Relaxed structures: GaAlAsSb

In GaAlAsSb, one Ga atom in 8 (next to 2 As and 2 Sb) was replaced by Cd or Hg. All runs used one cell of 32 atoms, in which the atoms and the lattice relaxed.

Cd substituting for Ga (next to 2 As and 2 Sb) in GaAlAsSb (Cm), 1 in 8, relaxed in PBE (VASP):
32
Lattice="0 -8.3438 0 3.4436 4.1719 -6.5269 12.419 -4.1719 6.4768" pbc="T T T"
Sb 3.603 -2.086 -5.055
Sb 3.635 2.086 -5.055
Ga 5.977 -2.086 -3.901
Ga 6.03 2.086 -3.876
Sb 6.239 -4.161 -2.281
Sb 6.239 -0.011 -2.281
As 9.921 -6.258 -1.798
As 1.971 -4.153 -1.795
As 1.971 -0.019 -1.795
As 9.941 -2.086 -1.66
Al 8.68 -4.153 -1.158
Al 0.695 -2.086 -1.162
Al 8.68 -0.019 -1.158
Al 0.756 -6.258 -1.137
Al 12.131 -6.258 -0.52
Al 4.166 -4.167 -0.525
Al 12.129 -2.086 -0.476
Al 4.166 -0.005 -0.525
As 4.248 -6.258 0.84
As 12.359 -8.337 0.92
As 12.359 -4.179 0.92
As 4.407 -2.086 0.928
Sb 8.169 -8.349 1.442
Sb 8.169 -4.166 1.442
Ga 14.573 -8.343 2.157
Cd 6.484 -6.258 2.228
Ga 14.573 -4.173 2.157
Ga 6.651 -2.086 2.18
Ga 10.523 -8.362 2.613
Ga 10.523 -4.153 2.613
Sb 10.739 -10.43 4.236
Sb 10.685 -6.258 4.212

Hg substituting for Ga (next to 2 As and 2 Sb) in GaAlAsSb (Cm), 1 in 8, relaxed in PBE (VASP):
32
Lattice="0 -8.3581 0 3.4393 4.1791 -6.5185 12.4209 -4.1791 6.4777" pbc="T T T"
Sb 3.599 -2.09 -5.042
Sb 3.625 2.09 -5.046
Ga 5.971 -2.09 -3.877
Ga 6.018 2.09 -3.865
Sb 6.236 -4.172 -2.274
Sb 6.236 -0.007 -2.274
As 9.92 -6.269 -1.785
As 1.968 -4.16 -1.789
As 1.968 -0.019 -1.789
As 9.94 -2.09 -1.667
Al 8.678 -4.161 -1.163
Al 0.693 -2.09 -1.16
Al 8.678 -0.019 -1.163
Al 0.76 -6.269 -1.13
Al 12.133 -6.269 -0.508
Al 4.164 -4.17 -0.52
Al 12.127 -2.09 -0.468
Al 4.164 -0.009 -0.52
As 4.236 -6.269 0.844
As 12.358 -8.352 0.925
As 12.358 -4.185 0.925
As 4.401 -2.09 0.932
Sb 8.175 -8.389 1.445
Sb 8.175 -4.148 1.445
Ga 14.574 -8.357 2.163
Hg 6.499 -6.269 2.183
Ga 14.574 -4.18 2.163
Ga 6.635 -2.09 2.187
Ga 10.528 -8.38 2.623
Ga 10.528 -4.158 2.623
Sb 10.746 -10.448 4.243
Sb 10.685 -6.269 4.21
